Relaxed structures: Hf2Sn3S4Se6

In Hf2Sn3S4Se6, every Hf atom was replaced by Ti, Ge or Zr. Each began in the structure of Hf2Sn3S4Se6, and the atoms and the lattice relaxed within its symmetry.

Hf2Sn3S4Se6 (P3m1), relaxed in optB86b-vdW (VASP):
{"group": "P3m1", "cell": {"a": 3.745, "c": 30.292}, "sites": [["Hf", "1a", 0, 0, 0.2053], ["Hf", "1a", 0, 0, 0.402], ["S", "1b", "1/3", "2/3", 0.448], ["S", "1b", "1/3", "2/3", 0.65], ["S", "1c", "2/3", "1/3", 0.356], ["S", "1c", "2/3", "1/3", 0.7433], ["Se", "1b", "1/3", "2/3", 0.0533], ["Se", "1b", "1/3", "2/3", 0.2574], ["Se", "1b", "1/3", "2/3", 0.8456], ["Se", "1c", "2/3", "1/3", 0.1532], ["Se", "1c", "2/3", "1/3", 0.5478], ["Se", "1c", "2/3", "1/3", 0.9454], ["Sn", "1a", 0, 0, 0.6015], ["Sn", "1a", 0, 0, 0.7918], ["Sn", "1a", 0, 0, 0.9994]]}

Hf2Sn3S4Se6 (P3m1), relaxed in BEEF-vdW (VASP):
{"group": "P3m1", "cell": {"a": 3.788, "c": 32.937}, "sites": [["Hf", "1a", 0, 0, 0.2059], ["Hf", "1a", 0, 0, 0.4011], ["S", "1b", "1/3", "2/3", 0.4431], ["S", "1b", "1/3", "2/3", 0.6445], ["S", "1c", "2/3", "1/3", 0.3592], ["S", "1c", "2/3", "1/3", 0.7478], ["Se", "1b", "1/3", "2/3", 0.0503], ["Se", "1b", "1/3", "2/3", 0.2536], ["Se", "1b", "1/3", "2/3", 0.8416], ["Se", "1c", "2/3", "1/3", 0.1581], ["Se", "1c", "2/3", "1/3", 0.5507], ["Se", "1c", "2/3", "1/3", 0.951], ["Sn", "1a", 0, 0, 0.0007], ["Sn", "1a", 0, 0, 0.6001], ["Sn", "1a", 0, 0, 0.7922]]}

Hf2Sn3S4Se6 (P3m1), relaxed in r2SCAN+rVV10 (VASP):
{"group": "P3m1", "cell": {"a": 3.735, "c": 30.59}, "sites": [["Hf", "1a", 0, 0, 0.2055], ["Hf", "1a", 0, 0, 0.4019], ["S", "1b", "1/3", "2/3", 0.4472], ["S", "1b", "1/3", "2/3", 0.6482], ["S", "1c", "2/3", "1/3", 0.3566], ["S", "1c", "2/3", "1/3", 0.7447], ["Se", "1b", "1/3", "2/3", 0.0522], ["Se", "1b", "1/3", "2/3", 0.2565], ["Se", "1b", "1/3", "2/3", 0.8442], ["Se", "1c", "2/3", "1/3", 0.1544], ["Se", "1c", "2/3", "1/3", 0.5487], ["Se", "1c", "2/3", "1/3", 0.9473], ["Sn", "1a", 0, 0, 0.601], ["Sn", "1a", 0, 0, 0.7919], ["Sn", "1a", 0, 0, 0.9998]]}

Hf2Sn3S4Se6 (P3m1), relaxed in HSE06+D3(BJ) (our DFT code):
{"group": "P3m1", "cell": {"a": 3.697, "c": 29.41}, "sites": [["Hf", "1a", 0, 0, 0.2046], ["Hf", "1a", 0, 0, 0.4019], ["S", "1b", "1/3", "2/3", 0.4495], ["S", "1b", "1/3", "2/3", 0.6502], ["S", "1c", "2/3", "1/3", 0.3544], ["S", "1c", "2/3", "1/3", 0.7439], ["Se", "1b", "1/3", "2/3", 0.0535], ["Se", "1b", "1/3", "2/3", 0.2581], ["Se", "1b", "1/3", "2/3", 0.8465], ["Se", "1c", "2/3", "1/3", 0.151], ["Se", "1c", "2/3", "1/3", 0.5477], ["Se", "1c", "2/3", "1/3", 0.9452], ["Sn", "1a", 0, 0, 0.6016], ["Sn", "1a", 0, 0, 0.7925], ["Sn", "1a", 0, 0, 0.9994]]}

Hf2Sn3S4Se6 (P3m1), relaxed in rev-vdW-DF2 (CP2K):
{"group": "P3m1", "cell": {"a": 3.786, "c": 30.137}, "sites": [["Hf", "1a", 0, 0, 0.2065], ["Hf", "1a", 0, 0, 0.403], ["S", "1b", "1/3", "2/3", 0.4487], ["S", "1b", "1/3", "2/3", 0.6517], ["S", "1c", "2/3", "1/3", 0.3574], ["S", "1c", "2/3", "1/3", 0.74], ["Se", "1b", "1/3", "2/3", 0.0534], ["Se", "1b", "1/3", "2/3", 0.2585], ["Se", "1b", "1/3", "2/3", 0.8439], ["Se", "1c", "2/3", "1/3", 0.1545], ["Se", "1c", "2/3", "1/3", 0.5479], ["Se", "1c", "2/3", "1/3", 0.944], ["Sn", "1a", 0, 0, 0.6023], ["Sn", "1a", 0, 0, 0.7894], ["Sn", "1a", 0, 0, 0.9987]]}

Ti2Sn3S4Se6 (P3m1), relaxed in BEEF-vdW (VASP):
{"group": "P3m1", "cell": {"a": 3.721, "c": 32.613}, "sites": [["S", "1b", "1/3", "2/3", 0.4375], ["S", "1b", "1/3", "2/3", 0.641], ["S", "1c", "2/3", "1/3", 0.3582], ["S", "1c", "2/3", "1/3", 0.7464], ["Se", "1b", "1/3", "2/3", 0.0562], ["Se", "1b", "1/3", "2/3", 0.2548], ["Se", "1b", "1/3", "2/3", 0.8425], ["Se", "1c", "2/3", "1/3", 0.1639], ["Se", "1c", "2/3", "1/3", 0.5448], ["Se", "1c", "2/3", "1/3", 0.9547], ["Sn", "1a", 0, 0, 0.0054], ["Sn", "1a", 0, 0, 0.5954], ["Sn", "1a", 0, 0, 0.7919], ["Ti", "1a", 0, 0, 0.2094], ["Ti", "1a", 0, 0, 0.3979]]}

Ti2Sn3S4Se6 (P3m1), relaxed in HSE06+D3(BJ) (our DFT code):
{"group": "P3m1", "cell": {"a": 3.619, "c": 29.047}, "sites": [["S", "1b", "1/3", "2/3", 0.4427], ["S", "1b", "1/3", "2/3", 0.6459], ["S", "1c", "2/3", "1/3", 0.3537], ["S", "1c", "2/3", "1/3", 0.7423], ["Se", "1b", "1/3", "2/3", 0.0606], ["Se", "1b", "1/3", "2/3", 0.2591], ["Se", "1b", "1/3", "2/3", 0.8481], ["Se", "1c", "2/3", "1/3", 0.1584], ["Se", "1c", "2/3", "1/3", 0.5401], ["Se", "1c", "2/3", "1/3", 0.9491], ["Sn", "1a", 0, 0, 0.0049], ["Sn", "1a", 0, 0, 0.5957], ["Sn", "1a", 0, 0, 0.7925], ["Ti", "1a", 0, 0, 0.2088], ["Ti", "1a", 0, 0, 0.3982]]}

Ti2Sn3S4Se6 (P3m1), relaxed in rev-vdW-DF2 (CP2K):
{"group": "P3m1", "cell": {"a": 3.719, "c": 29.828}, "sites": [["S", "1b", "1/3", "2/3", 0.4424], ["S", "1b", "1/3", "2/3", 0.6467], ["S", "1c", "2/3", "1/3", 0.3561], ["S", "1c", "2/3", "1/3", 0.7388], ["Se", "1b", "1/3", "2/3", 0.0605], ["Se", "1b", "1/3", "2/3", 0.2603], ["Se", "1b", "1/3", "2/3", 0.8452], ["Se", "1c", "2/3", "1/3", 0.1611], ["Se", "1c", "2/3", "1/3", 0.5403], ["Se", "1c", "2/3", "1/3", 0.9485], ["Sn", "1a", 0, 0, 0.0045], ["Sn", "1a", 0, 0, 0.596], ["Sn", "1a", 0, 0, 0.7894], ["Ti", "1a", 0, 0, 0.2109], ["Ti", "1a", 0, 0, 0.3994]]}

Ge2Sn3S4Se6 (P3m1), relaxed in rVV10 (our DFT code):
{"group": "P3m1", "cell": {"a": 3.783, "c": 29.315}, "sites": [["Ge", "1a", 0, 0, 0.2149], ["Ge", "1a", 0, 0, 0.3953], ["S", "1b", "1/3", "2/3", 0.4406], ["S", "1b", "1/3", "2/3", 0.6446], ["S", "1c", "2/3", "1/3", 0.3492], ["S", "1c", "2/3", "1/3", 0.7398], ["Se", "1b", "1/3", "2/3", 0.0623], ["Se", "1b", "1/3", "2/3", 0.2664], ["Se", "1b", "1/3", "2/3", 0.8467], ["Se", "1c", "2/3", "1/3", 0.1634], ["Se", "1c", "2/3", "1/3", 0.5377], ["Se", "1c", "2/3", "1/3", 0.9492], ["Sn", "1a", 0, 0, 0.0057], ["Sn", "1a", 0, 0, 0.5939], ["Sn", "1a", 0, 0, 0.7904]]}

Ge2Sn3S4Se6 (P3m1), relaxed in BEEF-vdW (VASP):
{"group": "P3m1", "cell": {"a": 3.736, "c": 32.809}, "sites": [["Ge", "1a", 0, 0, 0.2103], ["Ge", "1a", 0, 0, 0.3982], ["S", "1b", "1/3", "2/3", 0.4387], ["S", "1b", "1/3", "2/3", 0.6414], ["S", "1c", "2/3", "1/3", 0.3577], ["S", "1c", "2/3", "1/3", 0.7464], ["Se", "1b", "1/3", "2/3", 0.0541], ["Se", "1b", "1/3", "2/3", 0.256], ["Se", "1b", "1/3", "2/3", 0.8416], ["Se", "1c", "2/3", "1/3", 0.1645], ["Se", "1c", "2/3", "1/3", 0.5462], ["Se", "1c", "2/3", "1/3", 0.9534], ["Sn", "1a", 0, 0, 0.0038], ["Sn", "1a", 0, 0, 0.5963], ["Sn", "1a", 0, 0, 0.7914]]}

Ge2Sn3S4Se6 (P3m1), relaxed in HSE06+D3(BJ) (our DFT code):
{"group": "P3m1", "cell": {"a": 3.627, "c": 29.218}, "sites": [["Ge", "1a", 0, 0, 0.2087], ["Ge", "1a", 0, 0, 0.3989], ["S", "1b", "1/3", "2/3", 0.4432], ["S", "1b", "1/3", "2/3", 0.6465], ["S", "1c", "2/3", "1/3", 0.3546], ["S", "1c", "2/3", "1/3", 0.7425], ["Se", "1b", "1/3", "2/3", 0.0589], ["Se", "1b", "1/3", "2/3", 0.2585], ["Se", "1b", "1/3", "2/3", 0.8475], ["Se", "1c", "2/3", "1/3", 0.1588], ["Se", "1c", "2/3", "1/3", 0.5415], ["Se", "1c", "2/3", "1/3", 0.9481], ["Sn", "1a", 0, 0, 0.0035], ["Sn", "1a", 0, 0, 0.5967], ["Sn", "1a", 0, 0, 0.7923]]}

Ge2Sn3S4Se6 (P3m1), relaxed in rev-vdW-DF2 (CP2K) (doubtful: it relaxed to a cell whose proportions differ from the given one's by over 8%):
{"group": "P3m1", "cell": {"a": 3.788, "c": 28.873}, "sites": [["Ge", "1a", 0, 0, 0.2197], ["Ge", "1a", 0, 0, 0.3925], ["S", "1b", "1/3", "2/3", 0.438], ["S", "1b", "1/3", "2/3", 0.6444], ["S", "1c", "2/3", "1/3", 0.3452], ["S", "1c", "2/3", "1/3", 0.7368], ["Se", "1b", "1/3", "2/3", 0.0643], ["Se", "1b", "1/3", "2/3", 0.2719], ["Se", "1b", "1/3", "2/3", 0.8452], ["Se", "1c", "2/3", "1/3", 0.168], ["Se", "1c", "2/3", "1/3", 0.5359], ["Se", "1c", "2/3", "1/3", 0.95], ["Sn", "1a", 0, 0, 0.0071], ["Sn", "1a", 0, 0, 0.5927], ["Sn", "1a", 0, 0, 0.7883]]}

Zr2Sn3S4Se6 (P3m1), relaxed in rVV10 (our DFT code):
{"group": "P3m1", "cell": {"a": 3.821, "c": 30.103}, "sites": [["S", "1b", "1/3", "2/3", 0.4493], ["S", "1b", "1/3", "2/3", 0.6513], ["S", "1c", "2/3", "1/3", 0.356], ["S", "1c", "2/3", "1/3", 0.7424], ["Se", "1b", "1/3", "2/3", 0.0532], ["Se", "1b", "1/3", "2/3", 0.258], ["Se", "1b", "1/3", "2/3", 0.8457], ["Se", "1c", "2/3", "1/3", 0.1519], ["Se", "1c", "2/3", "1/3", 0.5481], ["Se", "1c", "2/3", "1/3", 0.944], ["Sn", "1a", 0, 0, 0.6024], ["Sn", "1a", 0, 0, 0.7913], ["Sn", "1a", 0, 0, 0.9987], ["Zr", "1a", 0, 0, 0.2051], ["Zr", "1a", 0, 0, 0.4026]]}

Zr2Sn3S4Se6 (P3m1), relaxed in optB86b-vdW (VASP):
{"group": "P3m1", "cell": {"a": 3.76, "c": 30.171}, "sites": [["S", "1b", "1/3", "2/3", 0.4491], ["S", "1b", "1/3", "2/3", 0.6502], ["S", "1c", "2/3", "1/3", 0.3556], ["S", "1c", "2/3", "1/3", 0.7432], ["Se", "1b", "1/3", "2/3", 0.0532], ["Se", "1b", "1/3", "2/3", 0.2579], ["Se", "1b", "1/3", "2/3", 0.8455], ["Se", "1c", "2/3", "1/3", 0.1521], ["Se", "1c", "2/3", "1/3", 0.5479], ["Se", "1c", "2/3", "1/3", 0.9451], ["Sn", "1a", 0, 0, 0.6017], ["Sn", "1a", 0, 0, 0.7917], ["Sn", "1a", 0, 0, 0.9992], ["Zr", "1a", 0, 0, 0.2051], ["Zr", "1a", 0, 0, 0.4023]]}

Zr2Sn3S4Se6 (P3m1), relaxed in BEEF-vdW (VASP):
{"group": "P3m1", "cell": {"a": 3.805, "c": 32.863}, "sites": [["S", "1b", "1/3", "2/3", 0.444], ["S", "1b", "1/3", "2/3", 0.6445], ["S", "1c", "2/3", "1/3", 0.359], ["S", "1c", "2/3", "1/3", 0.7475], ["Se", "1b", "1/3", "2/3", 0.0503], ["Se", "1b", "1/3", "2/3", 0.2542], ["Se", "1b", "1/3", "2/3", 0.8413], ["Se", "1c", "2/3", "1/3", 0.1574], ["Se", "1c", "2/3", "1/3", 0.5508], ["Se", "1c", "2/3", "1/3", 0.9511], ["Sn", "1a", 0, 0, 0.0007], ["Sn", "1a", 0, 0, 0.6001], ["Sn", "1a", 0, 0, 0.7919], ["Zr", "1a", 0, 0, 0.2059], ["Zr", "1a", 0, 0, 0.4015]]}

Zr2Sn3S4Se6 (P3m1), relaxed in r2SCAN+rVV10 (VASP):
{"group": "P3m1", "cell": {"a": 3.754, "c": 30.494}, "sites": [["S", "1b", "1/3", "2/3", 0.4483], ["S", "1b", "1/3", "2/3", 0.6483], ["S", "1c", "2/3", "1/3", 0.356], ["S", "1c", "2/3", "1/3", 0.7447], ["Se", "1b", "1/3", "2/3", 0.0521], ["Se", "1b", "1/3", "2/3", 0.2571], ["Se", "1b", "1/3", "2/3", 0.8441], ["Se", "1c", "2/3", "1/3", 0.1531], ["Se", "1c", "2/3", "1/3", 0.5489], ["Se", "1c", "2/3", "1/3", 0.9472], ["Sn", "1a", 0, 0, 0.6011], ["Sn", "1a", 0, 0, 0.7919], ["Sn", "1a", 0, 0, 0.9997], ["Zr", "1a", 0, 0, 0.2052], ["Zr", "1a", 0, 0, 0.4022]]}

Zr2Sn3S4Se6 (P3m1), relaxed in HSE06+D3(BJ) (our DFT code):
{"group": "P3m1", "cell": {"a": 3.706, "c": 29.288}, "sites": [["S", "1b", "1/3", "2/3", 0.4499], ["S", "1b", "1/3", "2/3", 0.6499], ["S", "1c", "2/3", "1/3", 0.3538], ["S", "1c", "2/3", "1/3", 0.7438], ["Se", "1b", "1/3", "2/3", 0.054], ["Se", "1b", "1/3", "2/3", 0.2588], ["Se", "1b", "1/3", "2/3", 0.8466], ["Se", "1c", "2/3", "1/3", 0.1506], ["Se", "1c", "2/3", "1/3", 0.5472], ["Se", "1c", "2/3", "1/3", 0.9455], ["Sn", "1a", 0, 0, 0.6012], ["Sn", "1a", 0, 0, 0.7925], ["Sn", "1a", 0, 0, 0.9998], ["Zr", "1a", 0, 0, 0.2047], ["Zr", "1a", 0, 0, 0.4018]]}

Zr2Sn3S4Se6 (P3m1), relaxed in rev-vdW-DF2 (CP2K):
{"group": "P3m1", "cell": {"a": 3.804, "c": 30.046}, "sites": [["S", "1b", "1/3", "2/3", 0.45], ["S", "1b", "1/3", "2/3", 0.6523], ["S", "1c", "2/3", "1/3", 0.3568], ["S", "1c", "2/3", "1/3", 0.74], ["Se", "1b", "1/3", "2/3", 0.0531], ["Se", "1b", "1/3", "2/3", 0.2589], ["Se", "1b", "1/3", "2/3", 0.8439], ["Se", "1c", "2/3", "1/3", 0.1529], ["Se", "1c", "2/3", "1/3", 0.5485], ["Se", "1c", "2/3", "1/3", 0.9436], ["Sn", "1a", 0, 0, 0.6029], ["Sn", "1a", 0, 0, 0.7894], ["Sn", "1a", 0, 0, 0.9984], ["Zr", "1a", 0, 0, 0.206], ["Zr", "1a", 0, 0, 0.4034]]}

Ti2Sn3S4Se6 (P3m1), held on the lattice of Hf2Sn3S4Se6, relaxed in rVV10 (our DFT code):
{"group": "P3m1", "cell": {"a": 3.807, "c": 30.218}, "sites": [["S", "1b", "1/3", "2/3", 0.4407], ["S", "1b", "1/3", "2/3", 0.645], ["S", "1c", "2/3", "1/3", 0.3569], ["S", "1c", "2/3", "1/3", 0.7421], ["Se", "1b", "1/3", "2/3", 0.0593], ["Se", "1b", "1/3", "2/3", 0.2577], ["Se", "1b", "1/3", "2/3", 0.8456], ["Se", "1c", "2/3", "1/3", 0.1611], ["Se", "1c", "2/3", "1/3", 0.5415], ["Se", "1c", "2/3", "1/3", 0.9499], ["Sn", "1a", 0, 0, 0.0046], ["Sn", "1a", 0, 0, 0.596], ["Sn", "1a", 0, 0, 0.7911], ["Ti", "1a", 0, 0, 0.2095], ["Ti", "1a", 0, 0, 0.3989]]}

Ti2Sn3S4Se6 (P3m1), held on the lattice of Hf2Sn3S4Se6, relaxed in BEEF-vdW (VASP):
{"group": "P3m1", "cell": {"a": 3.788, "c": 32.953}, "sites": [["S", "1b", "1/3", "2/3", 0.4361], ["S", "1b", "1/3", "2/3", 0.6394], ["S", "1c", "2/3", "1/3", 0.3595], ["S", "1c", "2/3", "1/3", 0.7465], ["Se", "1b", "1/3", "2/3", 0.0553], ["Se", "1b", "1/3", "2/3", 0.2548], ["Se", "1b", "1/3", "2/3", 0.8405], ["Se", "1c", "2/3", "1/3", 0.1665], ["Se", "1c", "2/3", "1/3", 0.5455], ["Se", "1c", "2/3", "1/3", 0.9559], ["Sn", "1a", 0, 0, 0.0055], ["Sn", "1a", 0, 0, 0.5949], ["Sn", "1a", 0, 0, 0.7909], ["Ti", "1a", 0, 0, 0.2108], ["Ti", "1a", 0, 0, 0.3979]]}

Ti2Sn3S4Se6 (P3m1), held on the lattice of Hf2Sn3S4Se6, relaxed in HSE06+D3(BJ) (our DFT code):
{"group": "P3m1", "cell": {"a": 3.697, "c": 29.413}, "sites": [["S", "1b", "1/3", "2/3", 0.4409], ["S", "1b", "1/3", "2/3", 0.6442], ["S", "1c", "2/3", "1/3", 0.3551], ["S", "1c", "2/3", "1/3", 0.7438], ["Se", "1b", "1/3", "2/3", 0.0595], ["Se", "1b", "1/3", "2/3", 0.2577], ["Se", "1b", "1/3", "2/3", 0.8468], ["Se", "1c", "2/3", "1/3", 0.1598], ["Se", "1c", "2/3", "1/3", 0.5413], ["Se", "1c", "2/3", "1/3", 0.9509], ["Sn", "1a", 0, 0, 0.0052], ["Sn", "1a", 0, 0, 0.5953], ["Sn", "1a", 0, 0, 0.7926], ["Ti", "1a", 0, 0, 0.2088], ["Ti", "1a", 0, 0, 0.398]]}

Ti2Sn3S4Se6 (P3m1), held on the lattice of Hf2Sn3S4Se6, relaxed in rev-vdW-DF2 (CP2K):
{"group": "P3m1", "cell": {"a": 3.786, "c": 30.133}, "sites": [["S", "1b", "1/3", "2/3", 0.4408], ["S", "1b", "1/3", "2/3", 0.646], ["S", "1c", "2/3", "1/3", 0.3573], ["S", "1c", "2/3", "1/3", 0.7394], ["Se", "1b", "1/3", "2/3", 0.0598], ["Se", "1b", "1/3", "2/3", 0.2589], ["Se", "1b", "1/3", "2/3", 0.8437], ["Se", "1c", "2/3", "1/3", 0.1625], ["Se", "1c", "2/3", "1/3", 0.5417], ["Se", "1c", "2/3", "1/3", 0.9499], ["Sn", "1a", 0, 0, 0.0048], ["Sn", "1a", 0, 0, 0.5963], ["Sn", "1a", 0, 0, 0.789], ["Ti", "1a", 0, 0, 0.2108], ["Ti", "1a", 0, 0, 0.3991]]}
